Monoclinic AgTlB4C4 from first principles

AgTlB4C4 was modelled from AgInB4C4 (P2/m; itself made from MgB2C2 by substitution) by replacing In by Tl.

VASP relaxed the cell in PBE, with PBE PAW potentials (B, C, Ag, Tl_d), a 520 eV cutoff, Gaussian smearing of 0.1 eV.

Computing times, on virtual CPUs of a shared server
Method | k-points | One run
PBE (VASP) | 7×12×4 | 2.2 min on 4 CPUs
revTPSS (VASP) | 7×12×4 | 6.7 min on 4 CPUs
One run is the wall time to compute the 10-atom cell from scratch, at fixed geometry with those k-points, plus any analysis of its bands, orbitals and charges, which differs between methods.

An atom moved by 0.9 Å as the cell relaxed, so its bonds may not be those that it was built with. The cell's proportions changed by 51% as it relaxed. A machine-learned potential finds that this structure, once disturbed, distorts and gains at least 57 meV per atom. The density of states is a broadened average over interpolated bands, and can be 20% or more from the value at the Fermi level itself. The formation energy's elemental references include diamond-cubic C.

The crystal is monoclinic (P2/m). Its primitive cell in POSCAR format:
AgTlB4C4
1.0
4.6105 0 -0.5277
0 2.7706 0
-1.2847 0 10.0482
B C Ag Tl
4 4 1 1
Direct
0.2025 0.5 0.739
0.7975 0.5 0.261
0.307 0 0.2784
0.693 0 0.7216
0.4649 0.5 0.2771
0.5351 0.5 0.7229
0.0476 0 0.7411
0.9524 0 0.2589
0.5 0.5 0.5
0 0 0

Property | PBE
Formation energy (eV/atom) | 0.301
Volume per atom (Å³) | 12.65
Density of states at E_F (states/eV per atom) | 0.26

It has no band gap in PBE, and the states at the Fermi level are mainly C p and B p. The machine-learned potential PET-MAD-S 1.6 has no result, as it relaxes the crystal to another structure.

In PBE it is unstable against its elements.